Relaxed structures: Eu2CN2Cl2

Films of Eu2CN2Cl2 with (100) faces were cut to different thicknesses. Each has the bulk's composition, and bare surfaces. The in-plane lattice was held at the bulk's, and all atoms relaxed.

The (100) surface of Eu2CN2Cl2 (C2/m), 4.7 Å film, spin-polarized, relaxed in PBEsol:
7
Lattice="4.112 0 0 0 7.0488 0 0 0 16.4366" pbc="T T F"
Cl 0 3.885 6.629
Eu 0 1.23 7.123
N 2.056 0.066 7.265
C 2.056 6.328 8.218
N 2.056 5.542 9.172
Eu 0 4.378 9.314
Cl 0 1.723 9.808

The (100) surface of Eu2CN2Cl2 (C2/m), 4.7 Å film, spin-polarized, relaxed in r2SCAN:
7
Lattice="4.1927 0 0 0 7.1901 0 0 0 16.4366" pbc="T T F"
Cl 0 3.933 6.605
Eu 0 1.234 7.111
N 2.096 0.06 7.281
C 2.096 6.455 8.218
N 2.096 5.66 9.156
Eu 0 4.486 9.326
Cl 0 1.787 9.831

The (100) surface of Eu2CN2Cl2 (C2/m), 14.2 Å film, spin-polarized, relaxed in PBEsol:
21
Lattice="4.112 0 0 0 7.0488 0 0 0 25.8721" pbc="T T F"
Eu 0 1.32 6.859
Cl 0 4.009 6.962
N 2.056 0.146 7.207
C 2.056 6.503 8.23
N 2.056 5.854 9.285
Cl 0 1.6 9.592
Eu 0 4.501 9.817
Eu 2.056 0.439 11.303
Cl 2.056 3.369 11.687
N 0 6.148 11.824
C 0 5.608 12.936
N 0 5.067 14.048
Cl 2.056 0.798 14.185
Eu 2.056 3.728 14.569
Eu 0 6.714 16.055
Cl 0 2.567 16.28
N 2.056 5.361 16.587
C 2.056 4.712 17.642
N 2.056 4.02 18.665
Cl 0 0.158 18.911
Eu 0 2.847 19.013

The (100) surface of Eu2CN2Cl2 (C2/m), 14.2 Å film, spin-polarized, relaxed in r2SCAN:
21
Lattice="4.1927 0 0 0 7.1901 0 0 0 25.8721" pbc="T T F"
Eu 0 1.278 6.812
Cl 0 4.016 6.879
N 2.096 0.103 7.17
C 2.096 6.601 8.186
N 2.096 5.952 9.232
Cl 0 1.611 9.573
Eu 0 4.575 9.784
Eu 2.096 0.425 11.293
Cl 2.096 3.425 11.668
N 0 6.254 11.828
C 0 5.72 12.936
N 0 5.186 14.044
Cl 2.096 0.825 14.204
Eu 2.096 3.825 14.579
Eu 0 6.866 16.088
Cl 0 2.639 16.299
N 2.096 5.489 16.64
C 2.096 4.84 17.686
N 2.096 4.148 18.702
Cl 0 0.234 18.993
Eu 0 2.972 19.06
